Relaxed structures: IrAl

In IrAl, every Al atom was replaced by Si, Ti or Ga. Each began in the structure of IrAl, and the atoms and the lattice relaxed within its symmetry.

IrSi (Pm-3m), unstable to distortion according to a learned potential, relaxed in PBE (VASP):
{"group": "Pm-3m", "cell": {"a": 3.004}, "sites": [["Ir", "1a", 0, 0, 0], ["Si", "1b", 0.5, 0.5, 0.5]]}

IrTi (Pm-3m), unstable to distortion according to a learned potential, relaxed in PBE (VASP):
{"group": "Pm-3m", "cell": {"a": 3.119}, "sites": [["Ir", "1a", 0, 0, 0], ["Ti", "1b", 0.5, 0.5, 0.5]]}

IrGa (Pm-3m), relaxed in PBE (VASP):
{"group": "Pm-3m", "cell": {"a": 3.059}, "sites": [["Ga", "1b", 0.5, 0.5, 0.5], ["Ir", "1a", 0, 0, 0]]}

IrGa (Pm-3m), held on the lattice of IrAl, relaxed in PBE (VASP):
{"group": "Pm-3m", "cell": {"a": 3.016}, "sites": [["Ga", "1b", 0.5, 0.5, 0.5], ["Ir", "1a", 0, 0, 0]]}
